Crystal record: EuOs2Fe10 (Immm)

The starting structure is that of HoRe2Fe10 (Immm), with Ho replaced by Eu, and Re replaced by Os.

Method
VASP relaxed the atoms and the lattice in PBE+U, with PBE PAW potentials (Fe_pv, Eu, Os), a 520 eV cutoff, Gaussian smearing of 0.1 eV, U = 6 eV on Eu f and 6×6×6 k-points along the computed cell's own vectors. The spins are collinear and spin–orbit coupling is left out, so no moment has an orbital part. An atom's moment is the part within a sphere round it, so the atoms' moments needn't add up to the cell's. In a test, such moments on V to Ni lay typically 0.2 to 0.4 μB from measured ordered moments.

Computing times, on virtual CPUs of a shared Intel Xeon server
Method | k-points | Work | Runs | Total CPU time
PBE+U (VASP) | 6×6×6 | 1 cell of 13 atoms, relaxed | 7 | 95 h
A total includes any relaxation, mostly from another method's geometry, and further runs for band edges, spin states, other properties or references, whose cells and meshes can differ.

The PBE+U formation energy is against the pure elements, each relaxed by the same method, and has no fitted corrections. In a test on known compounds, such values lay typically 0.05 eV per atom from measured enthalpies, and over 0.18 in one case of ten.

Structure
The crystal is orthorhombic, Immm (No. 71), with a = 4.688 Å, b = 8.464 Å, c = 8.790 Å. These and the sites are of the conventional cell, and the computed one has 13 atoms.

Element | Site | Position | Spin moment in PBE+U (μB)
Fe | 8k | 1/4, 1/4, 1/4 | 1.85
Fe | 4h | 1/2, 0.2210, 0 | 2.56
Fe | 4j | 1/2, 0, 0.2375 | 2.07
Fe | 4g | 0, 0.3595, 0 | 2.65
Eu | 2a | 0, 0, 0 | −6.69
Os | 4i | 0, 0, 0.3613 | −0.10

Results
Property | Method and value
Net spin moment of the 13-atom cell | PBE+U gives 14.34 μB
Formation energy | PBE+U gives 0.105 eV/atom
Volume | PBE+U gives 13.41 Å³ per atom

In PBE+U the state given has antiparallel spins that don't cancel, and no gap or one of under 0.1 eV. Its spins started with sizes of 3 μB on Fe and 7 μB on Eu. The crystal was relaxed from a start with the spin of Eu opposed to those of the 3d metals. No other order was tried, so the true one is left open. The relaxation kept the symmetry of the atoms and their starting spins. Any distortions of under 0.02 Å were then averaged out.

As the formation energy is positive, the crystal is unstable against its elements in this method.